Computed properties of BiPSe4 (Cm)

BiPSe4 was modelled from BiVSe4 (Cm; itself made from NbSe2 by substitution) by replacing V by P.

The geometry is from PBE (VASP, 500 eV cutoff) under symmetry constraints. Values from the machine-learned potential PET-OMat-S and SCAN (VASP) follow a separate relaxation.

Computing times, on virtual CPUs of a shared server
Method | k-points | One run
PBE (VASP) | 10×6×10 | 1.8 min on 6 CPUs
SCAN (VASP) | 10×6×10 | 4.4 min on 12 CPUs
PET-OMat-S | n/a | under 1 s on 1 CPU
One run is the wall time to compute the 6-atom cell from scratch, at fixed geometry with those k-points, plus any analysis of its bands, orbitals and charges, which differs between methods.

An atom moved by 1.3 Å as the cell relaxed, so its bonds may not be those that it was built with. The cell's proportions changed by 89% as it relaxed. A machine-learned potential finds that this structure, once disturbed, distorts and gains at least 60 meV per atom. Spin-orbit coupling is left out of the properties listed below, though the crystal holds Bi. The formation energy's elemental references include orthorhombic P.

The crystal is monoclinic (Cm). Its primitive cell in POSCAR format:
BiPSe4
1.0
0 4.1243 0
1.2159 0 8.0502
6.313 -2.0622 1.7166
P Se Bi
1 4 1
Direct
0.5768 0.9263 0.1536
0.5965 0.1991 0.193
0.3888 0.0204 0.7775
0.1815 0.7753 0.363
0.839 0.6398 0.678
0.9244 0.2748 0.8489

Bi has 5 Se at 2.72 to 3.09 Å; P has 4 Se at 2.26 to 2.51 Å.

At 0 K, PET-OMat-S finds it unstable, with imaginary vibration at the zone centre (down to 45i cm⁻¹).

Band gap (eV): PBE gives 0.23, SCAN gives 0.29
Formation energy (eV/atom): PBE gives 0.004, PET-OMat-S gives 0.002
Volume per atom (Å³): PBE gives 33.50, PET-OMat-S gives 35.44, SCAN gives 30.71

Local-orbital PBE in the program CP2K has no result, as its relaxation didn't settle in 14 steps.